Relaxed structures: Mn2SeTe

In Mn2SeTe, every Mn atom was replaced by Zn or Hg. Each began in the structure of Mn2SeTe, and the atoms and the lattice relaxed within its symmetry.

Zn2SeTe (started in Pmmm), unstable to distortion according to a learned potential, relaxed in PBE (GPAW):
{"group": "P4/mmm", "cell": {"a": 3.939, "c": 5.575}, "sites": [["Se", "1a", 0, 0, 0], ["Te", "1d", 0.5, 0.5, 0.5], ["Zn", "1b", 0, 0, 0.5], ["Zn", "1c", 0.5, 0.5, 0]]}

Zn2SeTe (Pmmm), unstable to distortion according to a learned potential, relaxed in vdW-DF-cx (VASP):
{"group": "Pmmm", "cell": {"a": 3.889, "b": 3.903, "c": 5.517}, "sites": [["Se", "1f", 0.5, 0.5, 0], ["Te", "1c", 0, 0, 0.5], ["Zn", "1a", 0, 0, 0], ["Zn", "1h", 0.5, 0.5, 0.5]]}

Hg2SeTe (Pmmm), unstable to distortion according to a learned potential, relaxed in r2SCAN (VASP):
{"group": "Pmmm", "cell": {"a": 4.195, "b": 4.2, "c": 5.926}, "sites": [["Hg", "1c", 0, 0, 0.5], ["Hg", "1f", 0.5, 0.5, 0], ["Se", "1a", 0, 0, 0], ["Te", "1h", 0.5, 0.5, 0.5]]}

Hg2SeTe (started in Pmmm), unstable to distortion according to a learned potential, relaxed in PBE (GPAW):
{"group": "P4/mmm", "cell": {"a": 4.231, "c": 5.972}, "sites": [["Hg", "1a", 0, 0, 0], ["Hg", "1d", 0.5, 0.5, 0.5], ["Se", "1c", 0.5, 0.5, 0], ["Te", "1b", 0, 0, 0.5]]}

Hg2SeTe (Pmmm), unstable to distortion according to a learned potential, relaxed in vdW-DF-cx (VASP):
{"group": "Pmmm", "cell": {"a": 4.165, "b": 4.167, "c": 5.872}, "sites": [["Hg", "1c", 0, 0, 0.5], ["Hg", "1f", 0.5, 0.5, 0], ["Se", "1a", 0, 0, 0], ["Te", "1h", 0.5, 0.5, 0.5]]}

Zn2SeTe (P2/m), held on the lattice of Mn2SeTe, relaxed in r2SCAN (VASP):
{"group": "P2/m", "cell": {"a": 3.993, "b": 3.994, "c": 5.634, "beta": 90.04}, "sites": [["Se", "1a", 0, 0, 0], ["Te", "1h", 0.5, 0.5, 0.5], ["Zn", "1c", 0, 0, 0.5], ["Zn", "1e", 0.5, 0.5, 0]]}

Zn2SeTe (P2/m), held on the lattice of Mn2SeTe, relaxed in PBE (GPAW):
{"group": "P2/m", "cell": {"a": 3.963, "b": 3.964, "c": 5.59, "beta": 90.01}, "sites": [["Se", "1a", 0, 0, 0], ["Te", "1h", 0.5, 0.5, 0.5], ["Zn", "1c", 0, 0, 0.5], ["Zn", "1e", 0.5, 0.5, 0]]}
